Relaxed structures: Ta2AuAl

Films of Ta2AuAl with (110) faces were cut to different thicknesses. Each has the bulk's composition, and bare surfaces. The in-plane lattice was held at the bulk's, and all atoms relaxed.

Ta2AuAl (P4/mmm), relaxed in PBEsol (VASP):
{"group": "P4/mmm", "cell": {"a": 2.85, "c": 8.143}, "sites": [["Al", "1d", 0.5, 0.5, 0.5], ["Au", "1c", 0.5, 0.5, 0], ["Ta", "2g", 0, 0, 0.2612]]}

Ta2AuAl (P4/mmm), relaxed in BEEF-vdW (VASP):
{"group": "P4/mmm", "cell": {"a": 2.886, "c": 8.263}, "sites": [["Al", "1d", 0.5, 0.5, 0.5], ["Au", "1c", 0.5, 0.5, 0], ["Ta", "2g", 0, 0, 0.2645]]}

The (110) surface of Ta2AuAl (P4/mmm), 4.0 Å film, relaxed in r2SCAN (VASP):
8
Lattice="8.2163 0 0 0 4.0461 0 0 0 15.0154" pbc="T T F"
Au 0 0 6.538
Al 4.108 0 6.484
Ta 2.147 2.023 6.597
Ta 6.069 2.023 6.597
Ta 2.147 0 8.418
Ta 6.069 0 8.418
Au 0 2.023 8.477
Al 4.108 2.023 8.531

The (110) surface of Ta2AuAl (P4/mmm), 4.0 Å film, relaxed in PBEsol (VASP):
8
Lattice="8.1426 0 0 0 4.0308 0 0 0 15.0154" pbc="T T F"
Al 4.071 0 6.473
Au 0 0 6.55
Ta 2.116 2.015 6.598
Ta 6.027 2.015 6.598
Ta 2.116 0 8.418
Ta 6.027 0 8.418
Au 0 2.015 8.465
Al 4.071 2.015 8.542

The (110) surface of Ta2AuAl (P4/mmm), 4.0 Å film, relaxed in BEEF-vdW (VASP):
8
Lattice="8.263 0 0 0 4.0814 0 0 0 15.0154" pbc="T T F"
Al 4.131 0 6.43
Au 0 0 6.488
Ta 2.199 2.041 6.594
Ta 6.064 2.041 6.594
Ta 2.199 0 8.422
Ta 6.064 0 8.422
Au 0 2.041 8.528
Al 4.131 2.041 8.585

The (110) surface of Ta2AuAl (P4/mmm), 6.0 Å film, relaxed in r2SCAN (VASP):
12
Lattice="8.2163 0 0 0 4.0461 0 0 0 17.0308" pbc="T T F"
Au 0 0 6.546
Al 4.108 0 6.464
Ta 2.129 2.023 6.573
Ta 6.087 2.023 6.573
Ta 2.142 0 8.515
Ta 6.074 0 8.515
Au 0 2.023 8.515
Al 4.108 2.023 8.515
Au 0 0 10.485
Ta 2.129 2.023 10.458
Ta 6.087 2.023 10.458
Al 4.108 0 10.567

The (110) surface of Ta2AuAl (P4/mmm), 6.0 Å film, relaxed in PBEsol (VASP):
12
Lattice="8.1426 0 0 0 4.0308 0 0 0 17.0308" pbc="T T F"
Al 4.071 0 6.434
Au 0 0 6.564
Ta 2.095 2.015 6.583
Ta 6.048 2.015 6.583
Ta 2.124 0 8.515
Ta 6.019 0 8.515
Au 0 2.015 8.515
Al 4.071 2.015 8.515
Ta 2.095 2.015 10.448
Ta 6.048 2.015 10.448
Au 0 0 10.467
Al 4.071 0 10.597

The (110) surface of Ta2AuAl (P4/mmm), 6.0 Å film, relaxed in BEEF-vdW (VASP):
12
Lattice="8.263 0 0 0 4.0814 0 0 0 17.0308" pbc="T T F"
Al 4.131 0 6.436
Au 0 0 6.468
Ta 2.186 2.041 6.569
Ta 6.077 2.041 6.569
Ta 2.17 0 8.515
Ta 6.093 0 8.515
Au 0 2.041 8.515
Al 4.131 2.041 8.515
Ta 2.186 2.041 10.461
Ta 6.077 2.041 10.461
Au 0 0 10.563
Al 4.131 0 10.594

The (110) surface of Ta2AuAl (P4/mmm), 8.1 Å film, relaxed in r2SCAN (VASP):
16
Lattice="8.2163 0 0 0 4.0461 0 0 0 19.0462" pbc="T T F"
Au 0 0 6.535
Al 4.108 0 6.466
Ta 2.131 2.023 6.544
Ta 6.086 2.023 6.544
Ta 2.143 0 8.459
Ta 6.073 0 8.459
Au 0 2.023 8.537
Al 4.108 2.023 8.473
Au 0 0 10.51
Al 4.108 0 10.573
Ta 2.143 2.023 10.587
Ta 6.073 2.023 10.587
Ta 2.131 0 12.502
Ta 6.086 0 12.502
Au 0 2.023 12.511
Al 4.108 2.023 12.58

The (110) surface of Ta2AuAl (P4/mmm), 8.1 Å film, relaxed in PBEsol (VASP):
16
Lattice="8.1426 0 0 0 4.0308 0 0 0 19.0462" pbc="T T F"
Al 4.071 0 6.45
Au 0 0 6.564
Ta 2.093 2.015 6.554
Ta 6.05 2.015 6.554
Ta 2.12 0 8.463
Ta 6.022 0 8.463
Au 0 2.015 8.546
Al 4.071 2.015 8.467
Au 0 0 10.5
Al 4.071 0 10.579
Ta 2.12 2.015 10.583
Ta 6.022 2.015 10.583
Ta 2.093 0 12.492
Ta 6.05 0 12.492
Au 0 2.015 12.483
Al 4.071 2.015 12.596

The (110) surface of Ta2AuAl (P4/mmm), 8.1 Å film, relaxed in BEEF-vdW (VASP):
16
Lattice="8.263 0 0 0 4.0814 0 0 0 19.0462" pbc="T T F"
Au 0 0 6.445
Al 4.131 0 6.433
Ta 2.182 2.041 6.524
Ta 6.081 2.041 6.524
Ta 2.162 0 8.447
Ta 6.101 0 8.447
Au 0 2.041 8.517
Al 4.131 2.041 8.484
Au 0 0 10.529
Al 4.131 0 10.563
Ta 2.162 2.041 10.599
Ta 6.101 2.041 10.599
Ta 2.182 0 12.522
Ta 6.081 0 12.522
Au 0 2.041 12.601
Al 4.131 2.041 12.613
